Relaxed structures: Rb3KZn2Sn2

In Rb3KZn2Sn2, one Rb atom in 12 (site 3 of 3) was replaced by Sr or Cs. All runs used one cell of 32 atoms, in which the atoms and the lattice relaxed.

Rb3KZn2Sn2 (Pm), relaxed in r2SCAN (VASP):
{"group": "Pm", "cell": {"a": 6.826, "b": 6.612, "c": 7.156, "beta": 107.33}, "sites": [["K", "1b", 0.7026, 0.5, 0.6791], ["Rb", "1a", 0.3265, 0, 0.6703], ["Rb", "1a", 0.9822, 0, 0.9967], ["Rb", "1b", 0.0391, 0.5, 0.349], ["Sn", "1a", 0.7453, 0, 0.4232], ["Sn", "1b", 0.2878, 0.5, 0.9276], ["Zn", "2c", 0.5095, 0.2483, 0.1792]]}

Rb3KZn2Sn2 (Pm), relaxed in PBEsol (VASP):
{"group": "Pm", "cell": {"a": 6.79, "b": 6.494, "c": 7.036, "beta": 106.92}, "sites": [["K", "1b", 0.699, 0.5, 0.6841], ["Rb", "1a", 0.3286, 0, 0.6663], ["Rb", "1a", 0.9834, 0, 0.9966], ["Rb", "1b", 0.038, 0.5, 0.3504], ["Sn", "1a", 0.7514, 0, 0.4254], ["Sn", "1b", 0.281, 0.5, 0.9246], ["Zn", "2c", 0.5106, 0.2488, 0.1785]]}

Sr substituting for Rb (site 3 of 3) in Rb3KZn2Sn2 (Pm), 1 in 12, relaxed in r2SCAN (VASP):
32
Lattice="-4.93 6.3317 -6.89 4.93 6.3317 6.89 8.9801 0 -6.629" pbc="T T T"
Sn 4.4 6.344 -9.446
Zn 5.887 7.888 -8.02
Zn 5.7 4.761 -7.866
Rb -4.577 6.384 -6.774
Sn 7.403 9.497 -6.655
Rb 1.896 6.311 -6.618
Sn 6.93 3.166 -6.247
K 3.808 9.497 -5.159
K 3.5 3.166 -4.634
Rb 6.105 6.389 -4.545
Rb 6.105 12.606 -4.545
K 10.379 9.497 -4.364
K 10.302 3.166 -4.29
Rb -1.037 6.325 -4.263
Sn 2.677 6.531 -2.936
Sn 9.33 6.319 -2.556
Sr 0.906 9.497 -2.615
Rb 0.606 3.166 -2.355
Rb 7.092 3.166 -2.317
Rb 7.197 9.497 -2.218
Zn 3.699 1.36 -1.079
Zn 10.817 4.776 -1.13
Zn 3.699 4.971 -1.079
Zn 3.706 8.032 -1.051
Zn 3.706 10.963 -1.051
Zn 10.63 7.902 -0.976
Rb 0.353 6.279 0.116
Rb 6.825 6.352 0.272
Sn 4.578 3.166 0.632
Sn 4.771 9.497 0.804
Rb 3.893 6.338 2.627
Sn 7.607 6.133 3.955

Sr substituting for Rb (site 3 of 3) in Rb3KZn2Sn2 (Pm), 1 in 12, relaxed in PBEsol (VASP):
32
Lattice="-4.8975 6.234 -6.8241 4.8975 6.234 6.8241 8.8843 0 -6.5394" pbc="T T T"
Sn 4.307 6.236 -9.34
Zn 5.828 7.756 -7.927
Zn 5.65 4.681 -7.764
Rb -4.534 6.272 -6.718
Sn 7.344 9.351 -6.554
Rb 1.856 6.212 -6.544
Sn 6.907 3.117 -6.141
K 3.764 9.351 -5.112
K 3.493 3.117 -4.604
Rb 6.035 6.293 -4.485
Rb 6.035 12.409 -4.485
K 10.274 9.351 -4.293
K 10.196 3.117 -4.228
Rb -1.062 6.23 -4.193
Sn 2.635 6.426 -2.93
Sr 0.876 9.351 -2.595
Sn 9.205 6.232 -2.516
Rb 0.607 3.117 -2.326
Rb 7.019 3.117 -2.261
Rb 7.115 9.351 -2.171
Zn 3.672 1.334 -1.061
Zn 10.725 4.712 -1.103
Zn 3.672 4.9 -1.061
Zn 3.659 7.911 -1.04
Zn 3.659 10.791 -1.04
Zn 10.547 7.787 -0.94
Rb 0.363 6.196 0.106
Rb 6.754 6.256 0.28
Sn 4.545 3.117 0.666
Sn 4.727 9.351 0.829
Rb 3.835 6.238 2.631
Sn 7.533 6.042 3.895

Cs substituting for Rb (site 3 of 3) in Rb3KZn2Sn2 (Pm), 1 in 12, relaxed in r2SCAN (VASP):
32
Lattice="-4.6573 6.6268 -6.8652 4.6573 6.6268 6.8652 8.9373 0 -6.9466" pbc="T T T"
Rb 1.372 6.641 -11.501
Sn 4.839 6.663 -9.846
Zn 5.861 4.99 -8.167
Zn 5.829 8.291 -8.099
Rb -4.544 6.627 -6.859
Rb 2.308 6.651 -6.898
Sn 6.803 3.313 -6.442
Sn 6.73 9.94 -6.322
K 10.267 3.313 -4.773
K 3.45 3.313 -4.715
Rb -0.754 6.614 -4.683
K 10.249 9.94 -4.705
Rb 6.029 6.612 -4.636
K 3.448 9.94 -4.637
Sn 9.496 6.591 -2.981
Sn 2.643 6.576 -2.939
Rb 7.275 3.313 -2.453
Rb 0.45 3.313 -2.422
Cs 0.412 9.94 -2.404
Rb 7.277 9.94 -2.42
Zn 3.728 1.693 -1.276
Zn 3.728 4.934 -1.276
Zn 3.726 8.232 -1.282
Zn 10.518 8.264 -1.302
Zn 3.726 11.648 -1.282
Zn 10.486 4.962 -1.233
Rb 0.114 6.627 0.006
Rb 6.965 6.602 -0.032
Sn 4.643 9.94 0.429
Sn 4.71 3.313 0.471
Rb 3.904 6.64 2.182
Sn 7.3 6.678 3.926

Cs substituting for Rb (site 3 of 3) in Rb3KZn2Sn2 (Pm), 1 in 12, relaxed in PBEsol (VASP):
32
Lattice="-4.6707 6.5101 -6.7868 4.6707 6.5101 6.7868 8.8561 0 -6.7948" pbc="T T T"
Rb 1.274 6.52 -11.296
Sn 4.718 6.53 -9.688
Zn 5.787 4.898 -8.002
Zn 5.763 8.143 -7.966
Rb -4.57 6.512 -6.775
Rb 2.249 6.527 -6.779
Sn 6.775 3.255 -6.276
Sn 6.711 9.765 -6.195
K 10.225 3.255 -4.663
K 3.439 3.255 -4.643
Rb -0.804 6.498 -4.587
K 3.442 9.765 -4.583
K 10.205 9.765 -4.616
Rb 5.945 6.5 -4.509
Sn 2.568 6.455 -2.894
Sn 9.388 6.49 -2.901
Rb 0.434 3.255 -2.386
Rb 7.24 3.255 -2.376
Cs 0.428 9.765 -2.373
Rb 7.234 9.765 -2.361
Zn 3.71 1.665 -1.24
Zn 3.71 4.845 -1.24
Zn 10.433 4.878 -1.179
Zn 3.689 8.081 -1.237
Zn 10.457 8.122 -1.215
Zn 3.689 11.449 -1.237
Rb 0.101 6.509 0.012
Rb 6.919 6.493 0.008
Sn 4.728 3.255 0.513
Sn 4.658 9.765 0.463
Rb 3.867 6.522 2.199
Sn 7.239 6.565 3.893
